Relaxed structures: PdPtTe2

In PdPtTe2, one Te atom in 14 (next to 3 Pd) was replaced by P, S or Bi. All runs used one cell of 28 atoms, in which the atoms and the lattice relaxed.

PdPtTe2 (R3m), relaxed in PBE+D3(BJ) (VASP):
{"group": "R3m", "cell": {"a": 3.983, "c": 19.402}, "sites": [["Pd", "3a", 0, 0, 0.37], ["Pt", "3a", 0, 0, 0.6298], ["Te", "3a", 0, 0, 0.1002], ["Te", "3a", 0, 0, 0.9]]}

P substituting for Te (next to 3 Pd) in PdPtTe2 (R3m), 1 in 14, relaxed in PBE+D3(BJ) (VASP):
{"group": "R3", "cell": {"a": 10.48, "c": 19.267}, "sites": [["P", "3a", 0, 0, 0.0874], ["Pd", "3a", 0, 0, 0.37], ["Pd", "9b", 0.041, 0.8193, 0.0411], ["Pd", "9b", 0.1478, 0.4272, 0.3705], ["Pt", "3a", 0, 0, 0.6292], ["Pt", "9b", 0.0401, 0.8024, 0.2971], ["Pt", "9b", 0.1369, 0.4269, 0.6302], ["Te", "3a", 0, 0, 0.9018], ["Te", "9b", 0.0499, 0.8101, 0.5656], ["Te", "9b", 0.0549, 0.8131, 0.7687], ["Te", "9b", 0.1423, 0.4357, 0.8976], ["Te", "9b", 0.1434, 0.4246, 0.0997]]}

S substituting for Te (next to 3 Pd) in PdPtTe2 (R3m), 1 in 14, relaxed in PBE+D3(BJ) (VASP):
{"group": "R3", "cell": {"a": 10.476, "c": 19.288}, "sites": [["Pd", "3a", 0, 0, 0.3716], ["Pd", "9b", 0.0423, 0.8222, 0.04], ["Pd", "9b", 0.1447, 0.4275, 0.3701], ["Pt", "3a", 0, 0, 0.6289], ["Pt", "9b", 0.0373, 0.7994, 0.2991], ["Pt", "9b", 0.1385, 0.4262, 0.6282], ["S", "3a", 0, 0, 0.0951], ["Te", "3a", 0, 0, 0.8996], ["Te", "9b", 0.0482, 0.8093, 0.5651], ["Te", "9b", 0.051, 0.8095, 0.7667], ["Te", "9b", 0.1408, 0.4365, 0.8994], ["Te", "9b", 0.1436, 0.4242, 0.0998]]}

Bi substituting for Te (next to 3 Pd) in PdPtTe2 (R3m), 1 in 14, relaxed in PBE+D3(BJ) (VASP):
{"group": "R3", "cell": {"a": 10.555, "c": 19.41}, "sites": [["Bi", "3a", 0, 0, 0.1036], ["Pd", "3a", 0, 0, 0.3688], ["Pd", "9b", 0.0476, 0.8051, 0.0351], ["Pd", "9b", 0.1455, 0.429, 0.3706], ["Pt", "3a", 0, 0, 0.63], ["Pt", "9b", 0.0519, 0.8136, 0.2949], ["Pt", "9b", 0.1415, 0.427, 0.6313], ["Te", "3a", 0, 0, 0.9041], ["Te", "9b", 0.047, 0.8097, 0.5666], ["Te", "9b", 0.0509, 0.8104, 0.7676], ["Te", "9b", 0.1428, 0.4276, 0.0993], ["Te", "9b", 0.1448, 0.4273, 0.899]]}
